Relaxed structures: CO2

Biaxial strain was applied to CO2 in the (100) plane. Positive strain is tensile. The atoms and the rest of the lattice relaxed, so that the only stress is the imposed one.

CO2 (Pbcn), relaxed in rVV10 (our DFT code):
{"group": "Pbcn", "cell": {"a": 4.762, "b": 6.234, "c": 5.758}, "sites": [["C", "4c", 0, 0.3529, 0.75], ["O", "8d", 0.2052, 0.3538, 0.8624]]}

CO2 (Pbcn), relaxed in r2SCAN+D3(BJ) (our DFT code):
{"group": "Pbcn", "cell": {"a": 4.793, "b": 6.259, "c": 5.706}, "sites": [["C", "4c", 0, 0.3533, 0.75], ["O", "8d", 0.2015, 0.3541, 0.8626]]}

CO2 (Pbcn), -0.75% biaxial strain in the (100) plane, relaxed in HSE06+D3 (VASP):
{"group": "Pbcn", "cell": {"a": 4.89, "b": 6.371, "c": 5.893}, "sites": [["C", "4c", 0, 0.3485, 0.75], ["O", "8d", 0.198, 0.3493, 0.8591]]}

CO2 (Pbcn), -0.75% biaxial strain in the (100) plane, relaxed in rVV10 (our DFT code):
{"group": "Pbcn", "cell": {"a": 4.787, "b": 6.187, "c": 5.714}, "sites": [["C", "4c", 0, 0.3525, 0.75], ["O", "8d", 0.2051, 0.3534, 0.862]]}

CO2 (Pbcn), -0.75% biaxial strain in the (100) plane, relaxed in r2SCAN+D3(BJ) (our DFT code):
{"group": "Pbcn", "cell": {"a": 4.817, "b": 6.213, "c": 5.665}, "sites": [["C", "4c", 0, 0.353, 0.75], ["O", "8d", 0.2011, 0.3537, 0.8628]]}

CO2 (Pbcn), -1.5% biaxial strain in the (100) plane, relaxed in HSE06+D3 (VASP):
{"group": "Pbcn", "cell": {"a": 4.918, "b": 6.323, "c": 5.848}, "sites": [["C", "4c", 0, 0.3479, 0.75], ["O", "8d", 0.1978, 0.3488, 0.8587]]}

CO2 (Pbcn), -1.5% biaxial strain in the (100) plane, relaxed in rVV10 (our DFT code):
{"group": "Pbcn", "cell": {"a": 4.814, "b": 6.141, "c": 5.671}, "sites": [["C", "4c", 0, 0.3521, 0.75], ["O", "8d", 0.2048, 0.353, 0.8617]]}

CO2 (Pbcn), -1.5% biaxial strain in the (100) plane, relaxed in r2SCAN+D3(BJ) (our DFT code):
{"group": "Pbcn", "cell": {"a": 4.836, "b": 6.166, "c": 5.622}, "sites": [["C", "4c", 0, 0.3527, 0.75], ["O", "8d", 0.2011, 0.3536, 0.8624]]}

CO2 (Pbcn), -2.25% biaxial strain in the (100) plane, relaxed in HSE06+D3 (VASP):
{"group": "Pbcn", "cell": {"a": 4.94, "b": 6.274, "c": 5.804}, "sites": [["C", "4c", 0, 0.3474, 0.75], ["O", "8d", 0.197, 0.3483, 0.8594]]}

CO2 (Pbcn), -2.25% biaxial strain in the (100) plane, relaxed in rVV10 (our DFT code):
{"group": "Pbcn", "cell": {"a": 4.842, "b": 6.094, "c": 5.628}, "sites": [["C", "4c", 0, 0.3516, 0.75], ["O", "8d", 0.2044, 0.3526, 0.8615]]}

CO2 (Pbcn), -2.25% biaxial strain in the (100) plane, relaxed in r2SCAN+D3(BJ) (our DFT code):
{"group": "Pbcn", "cell": {"a": 4.861, "b": 6.119, "c": 5.579}, "sites": [["C", "4c", 0, 0.3524, 0.75], ["O", "8d", 0.2008, 0.3533, 0.8623]]}

CO2 (Pbcn), -2.25% biaxial strain in the (100) plane, other dimensions held, relaxed in HSE06+D3 (VASP):
{"group": "Pbcn", "cell": {"a": 4.864, "b": 6.274, "c": 5.804}, "sites": [["C", "4c", 0, 0.3489, 0.75], ["O", "8d", 0.2002, 0.3498, 0.8593]]}

CO2 (Pbcn), -2.25% biaxial strain in the (100) plane, other dimensions held, relaxed in rVV10 (our DFT code):
{"group": "Pbcn", "cell": {"a": 4.762, "b": 6.094, "c": 5.628}, "sites": [["C", "4c", 0, 0.3532, 0.75], ["O", "8d", 0.2075, 0.3543, 0.8619]]}

CO2 (Pbcn), -2.25% biaxial strain in the (100) plane, other dimensions held, relaxed in r2SCAN+D3(BJ) (our DFT code):
{"group": "Pbcn", "cell": {"a": 4.792, "b": 6.119, "c": 5.579}, "sites": [["C", "4c", 0, 0.3536, 0.75], ["O", "8d", 0.2034, 0.3545, 0.8627]]}
